Hf6Nb6SnSi3 (R-3)

Hf6Nb6SnSi3 was derived from Nb3Si (Pm-3n) by making a 2 + 2 superlattice of Nb and Hf (111) planes, then replacing 25% of the Si by Sn in an ordered pattern.

Method
VASP relaxed the cell in r2SCAN, with PBE PAW potentials (Si, Nb_sv, Sn_d, Hf_pv), a 450 eV cutoff, Gaussian smearing of 0.1 eV. A copy was also relaxed with PBEsol (VASP) and the machine-learned potential MACE-MPA-0.

Computing times, on virtual CPUs of a shared Intel Xeon server
Method | k-points | One run
r2SCAN (VASP) | 5×5×5 | 3.1 min on 8 CPUs
PBEsol (VASP) | 5×5×5 | 3.9 min on 4 CPUs
MACE-MPA-0 | n/a | under 1 s on 1 CPU
One run is the wall time to compute the 16-atom cell from scratch, at fixed geometry with those k-points, plus any analysis of its bands, orbitals and charges, which differs between methods.

The density of states is a broadened average over interpolated bands, and can be 20% or more from the value at the Fermi level itself.

Structure
The crystal is trigonal (R-3). Its primitive cell in POSCAR format:
Hf6Nb6SnSi3
1.0
0 -4.3312 -6.0679
3.7509 -6.4968 0
-3.7509 -6.4968 0
Sn Si Hf Nb
1 3 6 6
Direct
0 0 0
0.5 0.5 0.5
0.7529 0.749 0.749
0.2471 0.251 0.251
0.6281 0.1323 0.8564
0.3719 0.8677 0.1436
0.3719 0.1436 0.6168
0.6281 0.8564 0.3832
0.3719 0.6168 0.8677
0.6281 0.3832 0.1323
0.1285 0.6062 0.3899
0.8715 0.3938 0.6101
0.8715 0.6101 0.1245
0.1285 0.3899 0.8755
0.8715 0.1245 0.3938
0.1285 0.8755 0.6062

Properties
Property | Method and value
Formation energy (eV/atom) | r2SCAN gives −0.305, PBEsol gives −0.325, MACE-MPA-0 gives −0.326
Volume per atom (Å³) | r2SCAN gives 18.48, PBEsol gives 18.04, MACE-MPA-0 gives 18.27
Bulk modulus (GPa) | MACE-MPA-0 gives 152
Density of states within 0.4 eV of E_F (states/eV per atom) | r2SCAN gives 0.90, PBEsol gives 0.99

It has no band gap in r2SCAN, and the states at the Fermi level are mainly Nb d and Hf d.

Stability
At 0 K, MACE-MPA-0 finds no imaginary vibration at the zone centre.